Relaxed structures: Pt5Cu

One point defect at a time was put into Pt5Cu: Cu vacancy; Pt vacancy (site 1 of 3). The perfect cell has 36 atoms. Its lattice was held, and the atoms relaxed.

A neutral Cu vacancy in Pt5Cu (Cmmm), 36-atom cell, relaxed in r2SCAN (VASP):
{"group": "Cmmm", "cell": {"a": 11.651, "b": 11.731, "c": 7.77}, "sites": [["Cu", "2d", 0, 0, 0.5], ["Cu", "4g", 0.1676, 0.5, 0], ["Cu", "4h", 0.1677, 0.5, 0.5], ["Pt", "4i", 0, 0.3389, 0], ["Pt", "4j", 0, 0.3393, 0.5], ["Pt", "4l", 0, 0.5, 0.25], ["Pt", "8n", 0, 0.1643, 0.2475], ["Pt", "8o", 0.1639, 0, 0.2471], ["Pt", "8p", 0.1644, 0.1588, 0], ["Pt", "8q", 0.1659, 0.1605, 0.5], ["Pt", "16r", 0.1675, 0.3346, 0.249]]}

A neutral Cu vacancy in Pt5Cu (Cmmm), 36-atom cell, relaxed in PBEsol (VASP):
{"group": "Cmmm", "cell": {"a": 11.592, "b": 11.612, "c": 7.73}, "sites": [["Cu", "2d", 0, 0, 0.5], ["Cu", "4g", 0.1677, 0.5, 0], ["Cu", "4h", 0.1676, 0.5, 0.5], ["Pt", "4i", 0, 0.3383, 0], ["Pt", "4j", 0, 0.3386, 0.5], ["Pt", "4l", 0, 0.5, 0.2501], ["Pt", "8n", 0, 0.1642, 0.2475], ["Pt", "8o", 0.1641, 0, 0.2473], ["Pt", "8p", 0.1644, 0.1595, 0], ["Pt", "8q", 0.1659, 0.1612, 0.5], ["Pt", "16r", 0.1674, 0.3347, 0.249]]}

A neutral Pt vacancy (site 1 of 3) in Pt5Cu (Cmmm), 36-atom cell, relaxed in r2SCAN (VASP):
{"group": "Cmmm", "cell": {"a": 11.651, "b": 11.731, "c": 7.77}, "sites": [["Cu", "4l", 0, 0.5, 0.2478], ["Cu", "8o", 0.162, 0, 0.245], ["Pt", "2d", 0, 0, 0.5], ["Pt", "4g", 0.1709, 0.5, 0], ["Pt", "4h", 0.1694, 0.5, 0.5], ["Pt", "4i", 0, 0.3338, 0], ["Pt", "4j", 0, 0.3381, 0.5], ["Pt", "8n", 0, 0.1584, 0.2451], ["Pt", "8p", 0.1618, 0.1624, 0], ["Pt", "8q", 0.1647, 0.1661, 0.5], ["Pt", "16r", 0.1675, 0.3385, 0.2485]]}

A neutral Pt vacancy (site 1 of 3) in Pt5Cu (Cmmm), 36-atom cell, relaxed in PBEsol (VASP):
{"group": "Cmmm", "cell": {"a": 11.592, "b": 11.612, "c": 7.73}, "sites": [["Cu", "4l", 0, 0.5, 0.2488], ["Cu", "8o", 0.1627, 0, 0.2452], ["Pt", "2d", 0, 0, 0.5], ["Pt", "4g", 0.17, 0.5, 0], ["Pt", "4h", 0.1692, 0.5, 0.5], ["Pt", "4i", 0, 0.3338, 0], ["Pt", "4j", 0, 0.3373, 0.5], ["Pt", "8n", 0, 0.1588, 0.2449], ["Pt", "8p", 0.1624, 0.1626, 0], ["Pt", "8q", 0.1649, 0.1658, 0.5], ["Pt", "16r", 0.1673, 0.3379, 0.2487]]}
